Computed properties of W2Ru3 (R-3m)

This crystal was modelled from Mo2Ru3 (R-3m; itself made from Ru by substitution) by replacing Mo by W.

How was it computed?
We optimised the atoms and lattice with plane-wave PBE in VASP, keeping the symmetry. For comparison we relaxed it with the machine-learned potential PET-OMat-S.

Computing times, on virtual CPUs of a shared server
Method | k-points | One run
PBE (VASP) | 14×14×14 | 2.9 min on 2 CPUs
revTPSS (VASP) | 14×14×14 | 3.1 min on 6 CPUs
PET-OMat-S | n/a | under 1 s on 1 CPU
One run is the wall time to compute the 5-atom cell from scratch, at fixed geometry with those k-points, plus any analysis of its bands, orbitals and charges, which differs between methods.

The density of states is a broadened average over interpolated bands, and can be 20% or more from the value at the Fermi level itself.

What does the calculation predict?
Method | Formation energy (eV/atom) | Volume per atom (Å³) | Bulk modulus (GPa) | Density of states at E_F (states/eV per atom)
PBE | 0.160 | 14.85 | n/a | 1.19
PET-OMat-S | 0.155 | 14.84 | 275 | n/a

It has no band gap in PBE, and the states at the Fermi level are mainly Ru d and W d.

What is known of its stability?
At 0 K, PET-OMat-S finds no imaginary vibration in a supercell of 80 atoms. In PBE it is unstable against its elements.

Where are the atoms?
The crystal is trigonal (R-3m). Its primitive cell in extended XYZ format, in Å:
5
Lattice="0 1.3836 -2.3965 0 -2.7673 0 -11.1989 0 1.5977" pbc="T T T"
W -2.259 0 -1.598
W -8.94 -1.384 0.799
Ru -4.488 -1.384 -0.799
Ru 0 0 0
Ru -6.711 0 0